Relaxed structures: TiTa5Al2C4

One point defect at a time was put into TiTa5Al2C4: C vacancy (next to 3 Ta and 3 Ti); Al vacancy; Ta-on-Al antisite. The perfect cell has 48 atoms. Its lattice was held, and the atoms relaxed.

A neutral C vacancy (next to 3 Ta and 3 Ti) in TiTa5Al2C4 (P-3m1), 48-atom cell, relaxed in r2SCAN:
{"group": "P3m1", "cell": {"a": 6.168, "c": 19.019}, "sites": [["Al", "1b", "1/3", "2/3", 0.2477], ["Al", "1b", "1/3", "2/3", 0.7518], ["Al", "3d", 0.3326, 0.1663, 0.7524], ["Al", "3d", 0.3368, 0.1684, 0.2478], ["C", "1a", 0, 0, 0.4312], ["C", "1c", "2/3", "1/3", 0.5689], ["C", "1c", "2/3", "1/3", 0.9332], ["C", "3d", 0.0004, 0.5002, 0.4313], ["C", "3d", 0.0011, 0.5006, 0.0668], ["C", "3d", 0.1658, 0.3317, 0.934], ["C", "3d", 0.1667, 0.3334, 0.569], ["Ta", "1a", 0, 0, 0.6356], ["Ta", "1a", 0, 0, 0.871], ["Ta", "1b", "1/3", "2/3", 0.5], ["Ta", "1c", "2/3", "1/3", 0.1282], ["Ta", "1c", "2/3", "1/3", 0.3651], ["Ta", "3d", 0.0022, 0.5011, 0.8686], ["Ta", "3d", 0.1667, 0.3335, 0.3645], ["Ta", "3d", 0.1676, 0.3353, 0.1322], ["Ta", "3d", 0.3332, 0.1666, 0.5001], ["Ta", "3d", 0.5001, 0.0002, 0.6356], ["Ti", "1b", "1/3", "2/3", 0.0013], ["Ti", "3d", 0.3459, 0.173, 0.9975]]}

A neutral C vacancy (next to 3 Ta and 3 Ti) in TiTa5Al2C4 (P-3m1), 48-atom cell, relaxed in PBEsol:
{"group": "P3m1", "cell": {"a": 6.143, "c": 18.924}, "sites": [["Al", "1b", "1/3", "2/3", 0.2472], ["Al", "1b", "1/3", "2/3", 0.7521], ["Al", "3d", 0.3326, 0.1663, 0.7527], ["Al", "3d", 0.3362, 0.1681, 0.2475], ["C", "1a", 0, 0, 0.4309], ["C", "1c", "2/3", "1/3", 0.5691], ["C", "1c", "2/3", "1/3", 0.9334], ["C", "3d", 0.0004, 0.5002, 0.431], ["C", "3d", 0.0012, 0.5006, 0.0665], ["C", "3d", 0.1659, 0.3318, 0.9345], ["C", "3d", 0.1667, 0.3334, 0.5692], ["Ta", "1a", 0, 0, 0.6355], ["Ta", "1a", 0, 0, 0.8716], ["Ta", "1b", "1/3", "2/3", 0.5], ["Ta", "1c", "2/3", "1/3", 0.1279], ["Ta", "1c", "2/3", "1/3", 0.3652], ["Ta", "3d", 0.0022, 0.5011, 0.8692], ["Ta", "3d", 0.1668, 0.3335, 0.3647], ["Ta", "3d", 0.1673, 0.3345, 0.1315], ["Ta", "3d", 0.3333, 0.1666, 0.5], ["Ta", "3d", 0.5001, 0.0002, 0.6354], ["Ti", "1b", "1/3", "2/3", 0.0013], ["Ti", "3d", 0.3458, 0.1729, 0.9977]]}

A neutral Al vacancy in TiTa5Al2C4 (P-3m1), 48-atom cell, relaxed in r2SCAN (doubtful: the cell, or its vacuum, may be too small for this result):
{"group": "P3m1", "cell": {"a": 6.168, "c": 19.019}, "sites": [["Al", "1a", 0, 0, 0.7523], ["Al", "3d", 0.0002, 0.5001, 0.7523], ["Al", "3d", 0.5037, 0.0074, 0.2477], ["C", "1b", "1/3", "2/3", 0.5679], ["C", "1b", "1/3", "2/3", 0.934], ["C", "1c", "2/3", "1/3", 0.0717], ["C", "1c", "2/3", "1/3", 0.4274], ["C", "3d", 0.1672, 0.3345, 0.0682], ["C", "3d", 0.1673, 0.3345, 0.4298], ["C", "3d", 0.3333, 0.1667, 0.9338], ["C", "3d", 0.3336, 0.1668, 0.568], ["Ta", "1a", 0, 0, 0.4989], ["Ta", "1b", "1/3", "2/3", 0.1314], ["Ta", "1b", "1/3", "2/3", 0.3634], ["Ta", "1c", "2/3", "1/3", 0.6348], ["Ta", "1c", "2/3", "1/3", 0.8711], ["Ta", "3d", 0.0003, 0.5001, 0.498], ["Ta", "3d", 0.1666, 0.3333, 0.8706], ["Ta", "3d", 0.1668, 0.3337, 0.6346], ["Ta", "3d", 0.3285, 0.1643, 0.1313], ["Ta", "3d", 0.3296, 0.1648, 0.3638], ["Ti", "1a", 0, 0, 0.001], ["Ti", "3d", 0.0017, 0.5008, 0.0013]]}

A neutral Al vacancy in TiTa5Al2C4 (P-3m1), 48-atom cell, relaxed in PBEsol (doubtful: the cell, or its vacuum, may be too small for this result):
{"group": "P3m1", "cell": {"a": 6.143, "c": 18.924}, "sites": [["Al", "1a", 0, 0, 0.7525], ["Al", "3d", 0.0003, 0.5001, 0.7525], ["Al", "3d", 0.5024, 0.0048, 0.2475], ["C", "1b", "1/3", "2/3", 0.568], ["C", "1b", "1/3", "2/3", 0.9345], ["C", "1c", "2/3", "1/3", 0.071], ["C", "1c", "2/3", "1/3", 0.4273], ["C", "3d", 0.167, 0.334, 0.0679], ["C", "3d", 0.1671, 0.3342, 0.4294], ["C", "3d", 0.3333, 0.1666, 0.9344], ["C", "3d", 0.3337, 0.1668, 0.5682], ["Ta", "1a", 0, 0, 0.4987], ["Ta", "1b", "1/3", "2/3", 0.1307], ["Ta", "1b", "1/3", "2/3", 0.364], ["Ta", "1c", "2/3", "1/3", 0.6344], ["Ta", "1c", "2/3", "1/3", 0.8716], ["Ta", "3d", 0.0001, 0.5, 0.4981], ["Ta", "3d", 0.1667, 0.3333, 0.8712], ["Ta", "3d", 0.1668, 0.3337, 0.6342], ["Ta", "3d", 0.3294, 0.1647, 0.131], ["Ta", "3d", 0.3306, 0.1653, 0.364], ["Ti", "1a", 0, 0, 0.0012], ["Ti", "3d", 0.0013, 0.5007, 0.0013]]}

A neutral Ta-on-Al antisite in TiTa5Al2C4 (P-3m1), 48-atom cell, relaxed in r2SCAN (doubtful: the cell, or its vacuum, may be too small for this result):
{"group": "P3m1", "cell": {"a": 6.168, "c": 19.019}, "sites": [["Al", "1a", 0, 0, 0.7524], ["Al", "3d", 0.0002, 0.5001, 0.7524], ["Al", "3d", 0.5063, 0.0127, 0.2474], ["C", "1b", "1/3", "2/3", 0.5706], ["C", "1b", "1/3", "2/3", 0.9315], ["C", "1c", "2/3", "1/3", 0.0641], ["C", "1c", "2/3", "1/3", 0.4337], ["C", "3d", 0.1678, 0.3357, 0.4327], ["C", "3d", 0.1679, 0.3358, 0.0657], ["C", "3d", 0.3327, 0.1663, 0.5704], ["C", "3d", 0.3334, 0.1667, 0.9317], ["Ta", "1a", 0, 0, 0.2487], ["Ta", "1a", 0, 0, 0.501], ["Ta", "1b", "1/3", "2/3", 0.1298], ["Ta", "1b", "1/3", "2/3", 0.3646], ["Ta", "1c", "2/3", "1/3", 0.6363], ["Ta", "1c", "2/3", "1/3", 0.8683], ["Ta", "3d", 0.0007, 0.5004, 0.5021], ["Ta", "3d", 0.1666, 0.3331, 0.8684], ["Ta", "3d", 0.1666, 0.3333, 0.6364], ["Ta", "3d", 0.3344, 0.1672, 0.3672], ["Ta", "3d", 0.3345, 0.1672, 0.1279], ["Ti", "1a", 0, 0, 0.9981], ["Ti", "3d", 0.0006, 0.5003, 0.998]]}

A neutral Ta-on-Al antisite in TiTa5Al2C4 (P-3m1), 48-atom cell, relaxed in PBEsol (doubtful: the cell, or its vacuum, may be too small for this result):
{"group": "P3m1", "cell": {"a": 6.143, "c": 18.924}, "sites": [["Al", "1a", 0, 0, 0.7527], ["Al", "3d", 0.0002, 0.5001, 0.7526], ["Al", "3d", 0.5052, 0.0105, 0.2471], ["C", "1b", "1/3", "2/3", 0.5707], ["C", "1b", "1/3", "2/3", 0.9321], ["C", "1c", "2/3", "1/3", 0.064], ["C", "1c", "2/3", "1/3", 0.4333], ["C", "3d", 0.1678, 0.3355, 0.4324], ["C", "3d", 0.1678, 0.3355, 0.0652], ["C", "3d", 0.3328, 0.1664, 0.5705], ["C", "3d", 0.3334, 0.1667, 0.9322], ["Ta", "1a", 0, 0, 0.2484], ["Ta", "1a", 0, 0, 0.501], ["Ta", "1b", "1/3", "2/3", 0.1289], ["Ta", "1b", "1/3", "2/3", 0.3651], ["Ta", "1c", "2/3", "1/3", 0.636], ["Ta", "1c", "2/3", "1/3", 0.869], ["Ta", "3d", 0.0007, 0.5003, 0.502], ["Ta", "3d", 0.1666, 0.3332, 0.8691], ["Ta", "3d", 0.1666, 0.3333, 0.6361], ["Ta", "3d", 0.3342, 0.1671, 0.3671], ["Ta", "3d", 0.3343, 0.1671, 0.1275], ["Ti", "1a", 0, 0, 0.9984], ["Ti", "3d", 0.0006, 0.5003, 0.9982]]}
